Relaxed structures: ScAu4

A uniaxial stress strained ScAu4 along [110]. Positive strain is tensile. Indices refer to the conventional cell of the ordered crystal (I4/m). On the cubic axes of the simpler crystal in which Sc and Au aren't told apart, [110] is of the type <210>. The atoms and the rest of the lattice relaxed, so that the only stress is the imposed one.

ScAu4 (I4/m), +0.8% uniaxial strain along [110], relaxed in r2SCAN (our DFT code):
{"group": "C2/m", "cell": {"a": 9.339, "b": 4.034, "c": 6.631, "beta": 134.72}, "sites": [["Au", "4i", 0.1024, 0.5, 0.8056], ["Au", "4i", 0.2029, 0, 0.6007], ["Sc", "2a", 0, 0, 0]]}

ScAu4 (I4/m), +0.8% uniaxial strain along [110], relaxed in PBEsol (our DFT code):
{"group": "C2/m", "cell": {"a": 9.238, "b": 4.008, "c": 6.558, "beta": 134.7}, "sites": [["Au", "4i", 0.1022, 0.5, 0.8046], ["Au", "4i", 0.2022, 0, 0.6002], ["Sc", "2a", 0, 0, 0]]}

ScAu4 (I4/m), +0.8% uniaxial strain along [110], relaxed in HSE06 (our DFT code):
{"group": "C2/m", "cell": {"a": 9.332, "b": 4.043, "c": 6.624, "beta": 134.68}, "sites": [["Au", "4i", 0.1023, 0.5, 0.805], ["Au", "4i", 0.2027, 0, 0.6007], ["Sc", "2a", 0, 0, 0]]}

ScAu4 (I4/m), +1.6% uniaxial strain along [110], relaxed in r2SCAN (our DFT code):
{"group": "C2/m", "cell": {"a": 9.329, "b": 4.015, "c": 6.655, "beta": 134.48}, "sites": [["Au", "4i", 0.1026, 0.5, 0.806], ["Au", "4i", 0.2027, 0, 0.6005], ["Sc", "2a", 0, 0, 0]]}

ScAu4 (I4/m), +1.6% uniaxial strain along [110], relaxed in PBEsol (our DFT code):
{"group": "C2/m", "cell": {"a": 9.228, "b": 3.989, "c": 6.58, "beta": 134.43}, "sites": [["Au", "4i", 0.1024, 0.5, 0.805], ["Au", "4i", 0.2021, 0, 0.6001], ["Sc", "2a", 0, 0, 0]]}

ScAu4 (I4/m), +1.6% uniaxial strain along [110], relaxed in HSE06 (our DFT code):
{"group": "C2/m", "cell": {"a": 9.32, "b": 4.026, "c": 6.644, "beta": 134.4}, "sites": [["Au", "4i", 0.1025, 0.5, 0.8053], ["Au", "4i", 0.2028, 0, 0.6007], ["Sc", "2a", 0, 0, 0]]}

ScAu4 (I4/m), +2.4% uniaxial strain along [110], relaxed in r2SCAN (our DFT code):
{"group": "C2/m", "cell": {"a": 9.32, "b": 3.996, "c": 6.676, "beta": 134.2}, "sites": [["Au", "4i", 0.1022, 0.5, 0.3997], ["Au", "4i", 0.2037, 0, 0.8065], ["Sc", "2a", 0, 0, 0]]}

ScAu4 (I4/m), +2.4% uniaxial strain along [110], relaxed in PBEsol (our DFT code):
{"group": "C2/m", "cell": {"a": 9.221, "b": 3.97, "c": 6.607, "beta": 134.21}, "sites": [["Au", "4i", 0.1026, 0.5, 0.8054], ["Au", "4i", 0.2019, 0, 0.5999], ["Sc", "2a", 0, 0, 0]]}

ScAu4 (I4/m), +2.4% uniaxial strain along [110], relaxed in SG4 (VASP):
{"group": "C2/m", "cell": {"a": 9.213, "b": 3.968, "c": 6.598, "beta": 134.2}, "sites": [["Au", "4i", 0.1025, 0.5, 0.8047], ["Au", "4i", 0.2016, 0, 0.5997], ["Sc", "2a", 0, 0, 0]]}

ScAu4 (I4/m), +2.4% uniaxial strain along [110], relaxed in HSE06 (our DFT code):
{"group": "C2/m", "cell": {"a": 9.31, "b": 4.009, "c": 6.667, "beta": 134.14}, "sites": [["Au", "4i", 0.1026, 0.5, 0.8055], ["Au", "4i", 0.2028, 0, 0.6008], ["Sc", "2a", 0, 0, 0]]}

ScAu4 (I4/m), +2.4% uniaxial strain along [110], other dimensions held, relaxed in r2SCAN (our DFT code):
{"group": "C2/m", "cell": {"a": 9.348, "b": 4.054, "c": 6.69, "beta": 134.32}, "sites": [["Au", "4i", 0.1028, 0.5, 0.8066], ["Au", "4i", 0.2029, 0, 0.6006], ["Sc", "2a", 0, 0, 0]]}

ScAu4 (I4/m), +2.4% uniaxial strain along [110], other dimensions held, relaxed in PBEsol (our DFT code):
{"group": "C2/m", "cell": {"a": 9.249, "b": 4.027, "c": 6.619, "beta": 134.32}, "sites": [["Au", "4i", 0.1025, 0.5, 0.8054], ["Au", "4i", 0.202, 0, 0.6001], ["Sc", "2a", 0, 0, 0]]}

ScAu4 (I4/m), +2.4% uniaxial strain along [110], other dimensions held, relaxed in HSE06 (our DFT code):
{"group": "C2/m", "cell": {"a": 9.345, "b": 4.06, "c": 6.688, "beta": 134.32}, "sites": [["Au", "4i", 0.1026, 0.5, 0.8058], ["Au", "4i", 0.2028, 0, 0.6007], ["Sc", "2a", 0, 0, 0]]}
